Orthorhombic YAl2BP4 from first principles

This crystal was modelled from GaAl2BN4 (Imm2; itself made from BN by substitution) by replacing N by P, then replacing Ga by Y.

VASP relaxed the cell in r2SCAN, with PBE PAW potentials (B, Al, P, Y_sv), a 520 eV cutoff, Gaussian smearing of 0.1 eV. That geometry also served for the hybrid HSE06 (VASP). A copy was also relaxed with PBEsol (VASP) and the machine-learned potential MACE-MPA-0.

Computing times, on virtual CPUs of a shared Intel Xeon server
Method | k-points | One run
r2SCAN (VASP) | 10×10×10 | 5 min on 4 CPUs
PBEsol (VASP) | 10×10×10 | 5.4 min on 2 CPUs
HSE06 (VASP) | 8×8×8 | 38 min on 16 CPUs
MACE-MPA-0 | n/a | under 1 s on 1 CPU
One run is the wall time to compute the 8-atom cell from scratch, at fixed geometry with those k-points, plus any analysis of its bands, orbitals and charges, which differs between methods. HSE06 (VASP) takes its exact exchange from every second k-point along each axis.

A machine-learned potential finds that this structure, once disturbed, distorts and gains at least 181 meV per atom. The formation energy's elemental references include orthorhombic P. HSE06 tends to make a metal's bands too wide and its moments too large, so a GGA is often nearer to measurement. The density of states is a broadened average over interpolated bands, and can be 20% or more from the value at the Fermi level itself.

The crystal is orthorhombic (Imm2). Its primitive cell in POSCAR format:
YAl2BP4
1.0
-3.8933 0 0
0 0 -7.0117
1.9466 -5.9391 -3.5059
B P Al Y
1 4 2 1
Direct
0 0.5787 0
0.2759 0.4623 0.5519
0.5 0.6945 0
0.7241 0.0142 0.4481
0 0.3246 0
0.7005 0.3866 0.4011
0.2995 0.7877 0.5989
0.5 0.0846 0

At 0 K, MACE-MPA-0 finds it unstable, with imaginary vibration at the zone centre (down to 64i cm⁻¹).

Formation energy (eV/atom): r2SCAN gives −0.267, PBEsol gives −0.172, MACE-MPA-0 gives −0.257
Volume per atom (Å³): r2SCAN gives 20.27, PBEsol gives 19.65, MACE-MPA-0 gives 19.94
Density of states at E_F (states/eV per atom): r2SCAN gives 0.28, HSE06 gives 0.17, PBEsol gives 0.31

It has no band gap in r2SCAN. It has none in HSE06 either.